Relaxed structures: HgZn3Te4

In HgZn3Te4, a fraction x of the Zn atoms was replaced by Mg. Every composition used one cell of 8 atoms with 3 of these sites, and the atoms and the lattice relaxed.

HgZn3Te4 (Pmm2), relaxed in vdW-DF3-opt1 (Quantum ESPRESSO):
{"group": "Pmm2", "cell": {"a": 4.376, "b": 8.774, "c": 6.205}, "sites": [["Hg", "1c", 0.5, 0, 0.9971], ["Te", "1a", 0, 0, 0.2824], ["Te", "1b", 0, 0.5, 0.2418], ["Te", "2h", 0.5, 0.2638, 0.7393], ["Zn", "1d", 0.5, 0.5, 0.0008], ["Zn", "2g", 0, 0.2587, 0.4997]]}

HgZn3Te4 (Pmm2), relaxed in WC (SIESTA):
{"group": "Pmm2", "cell": {"a": 4.415, "b": 8.842, "c": 6.253}, "sites": [["Hg", "1c", 0.5, 0, 0.9994], ["Te", "1a", 0, 0, 0.2798], ["Te", "1b", 0, 0.5, 0.2415], ["Te", "2h", 0.5, 0.2617, 0.7403], ["Zn", "1d", 0.5, 0.5, 0.9992], ["Zn", "2g", 0, 0.2593, 0.4998]]}

HgMgZn2Te4 (Pm), relaxed in PBEsol (GPAW):
{"group": "Pm", "cell": {"a": 6.25, "b": 4.417, "c": 8.893, "beta": 90.07}, "sites": [["Hg", "1b", 0.9972, 0.5, 0.0096], ["Mg", "1a", 0.5006, 0, 0.741], ["Te", "1a", 0.2339, 0, 0.4886], ["Te", "1a", 0.2736, 0, 0.0097], ["Te", "1b", 0.7321, 0.5, 0.2634], ["Te", "1b", 0.7655, 0.5, 0.7372], ["Zn", "1a", 0.4976, 0, 0.2584], ["Zn", "1b", 0.9995, 0.5, 0.4921]]}

HgMgZn2Te4 (Pm), relaxed in vdW-DF3-opt1 (Quantum ESPRESSO):
{"group": "Pm", "cell": {"a": 6.275, "b": 4.437, "c": 8.932, "beta": 90.11}, "sites": [["Hg", "1b", 0.9966, 0.5, 0.0095], ["Mg", "1a", 0.5012, 0, 0.7407], ["Te", "1a", 0.2348, 0, 0.4897], ["Te", "1a", 0.2756, 0, 0.0083], ["Te", "1b", 0.732, 0.5, 0.2641], ["Te", "1b", 0.7627, 0.5, 0.7367], ["Zn", "1a", 0.4971, 0, 0.2584], ["Zn", "1b", 0, 0.5, 0.4927]]}

HgMgZn2Te4 (Pm), relaxed in r2SCAN (GPAW):
{"group": "Pm", "cell": {"a": 6.294, "b": 4.447, "c": 8.955, "beta": 90.11}, "sites": [["Hg", "1b", 0.9967, 0.5, 0.0099], ["Mg", "1a", 0.5014, 0, 0.7409], ["Te", "1a", 0.2347, 0, 0.4893], ["Te", "1a", 0.2754, 0, 0.0087], ["Te", "1b", 0.7319, 0.5, 0.2641], ["Te", "1b", 0.7637, 0.5, 0.7365], ["Zn", "1a", 0.4967, 0, 0.2582], ["Zn", "1b", 0.9995, 0.5, 0.4924]]}

HgMgZn2Te4 (Pm), relaxed in HSE06 (VASP):
{"group": "Pm", "cell": {"a": 6.329, "b": 4.461, "c": 8.959, "beta": 90.06}, "sites": [["Hg", "1b", 0.9977, 0.5, 0.0077], ["Mg", "1a", 0.5013, 0, 0.7422], ["Te", "1a", 0.2366, 0, 0.4912], ["Te", "1a", 0.2715, 0, 0.0078], ["Te", "1b", 0.7346, 0.5, 0.262], ["Te", "1b", 0.7611, 0.5, 0.7381], ["Zn", "1a", 0.4974, 0, 0.2576], ["Zn", "1b", 0.9999, 0.5, 0.4934]]}

HgMgZn2Te4 (Pm), relaxed in WC (SIESTA):
{"group": "Pm", "cell": {"a": 6.317, "b": 4.475, "c": 8.989, "beta": 90.02}, "sites": [["Hg", "1b", 0.0003, 0.5, 0.009], ["Mg", "1a", 0.4988, 0, 0.7399], ["Te", "1a", 0.7271, 0, 0.0082], ["Te", "1a", 0.7661, 0, 0.49], ["Te", "1b", 0.2363, 0.5, 0.7393], ["Te", "1b", 0.2669, 0.5, 0.2621], ["Zn", "1a", 0.5027, 0, 0.2586], ["Zn", "1b", 0.0019, 0.5, 0.4929]]}

HgMg2ZnTe4 (Pmm2), relaxed in PBEsol (GPAW):
{"group": "Pmm2", "cell": {"a": 4.49, "b": 8.994, "c": 6.366}, "sites": [["Hg", "1c", 0.5, 0, 0.9982], ["Mg", "2g", 0, 0.2589, 0.4996], ["Te", "1a", 0, 0, 0.2642], ["Te", "1b", 0, 0.5, 0.2254], ["Te", "2h", 0.5, 0.2631, 0.7565], ["Zn", "1d", 0.5, 0.5, 0]]}

HgMg2ZnTe4 (Pmm2), relaxed in WC (SIESTA):
{"group": "Pmm2", "cell": {"a": 4.545, "b": 9.098, "c": 6.395}, "sites": [["Hg", "1c", 0.5, 0, 0.0002], ["Mg", "2g", 0, 0.2591, 0.4997], ["Te", "1a", 0, 0, 0.2647], ["Te", "1b", 0, 0.5, 0.2267], ["Te", "2h", 0.5, 0.2613, 0.7552], ["Zn", "1d", 0.5, 0.5, 0.9985]]}

HgMg3Te4 (Pmm2), relaxed in r2SCAN (GPAW):
{"group": "Pmm2", "cell": {"a": 4.603, "b": 9.179, "c": 6.475}, "sites": [["Hg", "1c", 0.5, 0, 0.9989], ["Mg", "1d", 0.5, 0.5, 0.0024], ["Mg", "2g", 0, 0.2519, 0.5003], ["Te", "1a", 0, 0, 0.258], ["Te", "1b", 0, 0.5, 0.2486], ["Te", "2h", 0.5, 0.2546, 0.7458]]}

HgMg3Te4 (Pmm2), relaxed in HSE06 (VASP):
{"group": "Pmm2", "cell": {"a": 4.594, "b": 9.158, "c": 6.48}, "sites": [["Hg", "1c", 0.5, 0, 0.999], ["Mg", "1d", 0.5, 0.5, 0.0023], ["Mg", "2g", 0, 0.2518, 0.5003], ["Te", "1a", 0, 0, 0.257], ["Te", "1b", 0, 0.5, 0.2486], ["Te", "2h", 0.5, 0.2541, 0.7462]]}

HgMg3Te4 (Pmm2), relaxed in WC (SIESTA):
{"group": "Pmm2", "cell": {"a": 4.616, "b": 9.199, "c": 6.486}, "sites": [["Hg", "1c", 0.5, 0, 0.0002], ["Mg", "1d", 0.5, 0.5, 0.0013], ["Mg", "2g", 0, 0.2519, 0.5004], ["Te", "1a", 0, 0, 0.2558], ["Te", "1b", 0, 0.5, 0.2484], ["Te", "2h", 0.5, 0.253, 0.7468]]}
